Crystal record: Fe8PbSbAs2 (I4mm)

This crystal was built from Fe4SbAs (P4mm; itself made from Fe2As by substitution) by replacing 50% of the Sb by Pb in an ordered pattern.

Structure relaxed by PBEsol in the program VASP. Also run on that structure: rSCAN (GPAW). Relaxed separately: the machine-learned potential MACE-MPA-0.

Computing times, on virtual CPUs of a shared server
Method | k-points | One run
PBEsol (VASP) | 6×6×6 | not given
rSCAN (GPAW) | 6×6×6 | 12 min on 8 CPUs
MACE-MPA-0 | n/a | under 1 s on 1 CPU
One run is the wall time to compute the 12-atom cell from scratch, at fixed geometry with those k-points, plus any analysis of its bands, orbitals and charges, which differs between methods.

The density of states is a broadened average over interpolated bands, and can be 20% or more from the value at the Fermi level itself. The spins were started parallel, and another order may lie lower.

The crystal is tetragonal (I4mm). Its primitive cell in extended XYZ format, in Å:
12
Lattice="0 5.3857 0 0 0 -5.3857 -5.8938 -2.6928 2.6928" pbc="T T T"
Fe -1.539 0 0
Fe -1.539 2.693 -2.693
Fe -4.427 0 -2.693
Fe -4.337 2.693 0
Fe -5.826 -1.353 1.34
Fe -5.826 1.353 -1.34
Fe -5.826 1.353 1.34
Fe -5.826 -1.353 -1.34
As -4.207 0 0
As -4.207 2.693 -2.693
Pb -1.857 0 -2.693
Sb -1.735 2.693 0

Property | PBEsol | MACE-MPA-0 | rSCAN
Formation energy (eV/atom) | 0.101 | 0.139 | n/a
Spin moment per atom (μB) | 1.42 | n/a | 1.75
Volume per atom (Å³) | 14.25 | 15.22 | n/a
Bulk modulus (GPa) | n/a | 73 | n/a
Density of states within 0.4 eV of E_F (states/eV per atom) | 0.93 | n/a | 0.54

It has no band gap in PBEsol, and the states at the Fermi level are mainly Fe d.

At 0 K, MACE-MPA-0 finds no imaginary vibration in a supercell of 48 atoms. In PBEsol it is unstable against its elements.